Relaxed structures: NiS2

In NiS2, every S atom was replaced by Se or Te. Each began in the structure of NiS2, and the atoms and the lattice relaxed within its symmetry.

NiS2 (R-3m), unstable to distortion according to a learned potential, relaxed in rVV10 (our DFT code) (doubtful):
{"group": "R-3m", "cell": {"a": 3.4, "c": 16.232}, "sites": [["Ni", "3a", 0, 0, 0], ["S", "6c", 0, 0, 0.4059]]}

NiS2 (R-3m), unstable to distortion according to a learned potential, relaxed in LDA (VASP):
{"group": "R-3m", "cell": {"a": 3.335, "c": 15.057}, "sites": [["Ni", "3a", 0, 0, 0], ["S", "6c", 0, 0, 0.4078]]}

NiS2 (R-3m), unstable to distortion according to a learned potential, relaxed in r2SCAN+D3(BJ) (GPAW) (doubtful: it relaxed to a cell whose proportions differ from the given one's by over 8%):
{"group": "R-3m", "cell": {"a": 3.305, "c": 17.412}, "sites": [["Ni", "3a", 0, 0, 0], ["S", "6c", 0, 0, 0.4013]]}

NiS2 (R-3m), unstable to distortion according to a learned potential, relaxed in HSE06+D3(BJ) (our DFT code) (doubtful: it relaxed to a cell whose proportions differ from the given one's by over 8%):
{"group": "R-3m", "cell": {"a": 3.259, "c": 17.225}, "sites": [["Ni", "3a", 0, 0, 0], ["S", "6c", 0, 0, 0.4021]]}

NiS2 (R-3m), unstable to distortion according to a learned potential, relaxed in optB88-vdW (SIESTA):
{"group": "R-3m", "cell": {"a": 3.379, "c": 16.064}, "sites": [["Ni", "3a", 0, 0, 0], ["S", "6c", 0, 0, 0.4067]]}

NiSe2 (R-3m), unstable to distortion according to a learned potential, relaxed in rVV10 (our DFT code) (doubtful):
{"group": "R-3m", "cell": {"a": 3.633, "c": 16.37}, "sites": [["Ni", "3a", 0, 0, 0], ["Se", "6c", 0, 0, 0.4087]]}

NiSe2 (R-3m), unstable to distortion according to a learned potential, relaxed in LDA (VASP):
{"group": "R-3m", "cell": {"a": 3.539, "c": 15.57}, "sites": [["Ni", "3a", 0, 0, 0], ["Se", "6c", 0, 0, 0.4091]]}

NiSe2 (R-3m), unstable to distortion according to a learned potential, relaxed in r2SCAN+D3(BJ) (GPAW):
{"group": "R-3m", "cell": {"a": 3.531, "c": 16.573}, "sites": [["Ni", "3a", 0, 0, 0], ["Se", "6c", 0, 0, 0.4072]]}

NiSe2 (R-3m), unstable to distortion according to a learned potential, relaxed in HSE06+D3(BJ) (our DFT code):
{"group": "R-3m", "cell": {"a": 3.483, "c": 16.406}, "sites": [["Ni", "3a", 0, 0, 0], ["Se", "6c", 0, 0, 0.4077]]}

NiSe2 (R-3m), unstable to distortion according to a learned potential, relaxed in optB88-vdW (SIESTA):
{"group": "R-3m", "cell": {"a": 3.597, "c": 16.442}, "sites": [["Ni", "3a", 0, 0, 0], ["Se", "6c", 0, 0, 0.4089]]}

NiTe2 (R-3m), unstable to distortion according to a learned potential, relaxed in rVV10 (our DFT code):
{"group": "R-3m", "cell": {"a": 3.912, "c": 17.96}, "sites": [["Ni", "3a", 0, 0, 0], ["Te", "6c", 0, 0, 0.4073]]}

NiTe2 (R-3m), unstable to distortion according to a learned potential, relaxed in LDA (VASP):
{"group": "R-3m", "cell": {"a": 3.794, "c": 17.284}, "sites": [["Ni", "3a", 0, 0, 0], ["Te", "6c", 0, 0, 0.4074]]}

NiTe2 (R-3m), unstable to distortion according to a learned potential, relaxed in r2SCAN+D3(BJ) (GPAW):
{"group": "R-3m", "cell": {"a": 3.82, "c": 17.798}, "sites": [["Ni", "3a", 0, 0, 0], ["Te", "6c", 0, 0, 0.4063]]}

NiTe2 (R-3m), unstable to distortion according to a learned potential, relaxed in HSE06+D3(BJ) (our DFT code):
{"group": "R-3m", "cell": {"a": 3.768, "c": 17.398}, "sites": [["Ni", "3a", 0, 0, 0], ["Te", "6c", 0, 0, 0.4075]]}

NiTe2 (R-3m), unstable to distortion according to a learned potential, relaxed in optB88-vdW (SIESTA):
{"group": "R-3m", "cell": {"a": 3.892, "c": 17.848}, "sites": [["Ni", "3a", 0, 0, 0], ["Te", "6c", 0, 0, 0.4079]]}

NiSe2 (R-3m), held on the lattice of NiS2, relaxed in rVV10 (our DFT code) (doubtful):
{"group": "R-3m", "cell": {"a": 3.4, "c": 16.233}, "sites": [["Ni", "3a", 0, 0, 0], ["Se", "6c", 0, 0, 0.4139]]}

NiSe2 (R-3m), held on the lattice of NiS2, relaxed in LDA (VASP):
{"group": "R-3m", "cell": {"a": 3.335, "c": 15.043}, "sites": [["Ni", "3a", 0, 0, 0], ["Se", "6c", 0, 0, 0.4153]]}

NiSe2 (R-3m), held on the lattice of NiS2, relaxed in r2SCAN+D3(BJ) (GPAW) (doubtful: it relaxed to a cell whose proportions differ from the given one's by over 8%):
{"group": "R-3m", "cell": {"a": 3.305, "c": 17.407}, "sites": [["Ni", "3a", 0, 0, 0], ["Se", "6c", 0, 0, 0.4103]]}

NiSe2 (R-3m), held on the lattice of NiS2, relaxed in HSE06+D3(BJ) (our DFT code) (doubtful: it relaxed to a cell whose proportions differ from the given one's by over 8%):
{"group": "R-3m", "cell": {"a": 3.26, "c": 17.224}, "sites": [["Ni", "3a", 0, 0, 0], ["Se", "6c", 0, 0, 0.411]]}

NiSe2 (R-3m), held on the lattice of NiS2, relaxed in optB88-vdW (SIESTA):
{"group": "R-3m", "cell": {"a": 3.379, "c": 16.064}, "sites": [["Ni", "3a", 0, 0, 0], ["Se", "6c", 0, 0, 0.4145]]}
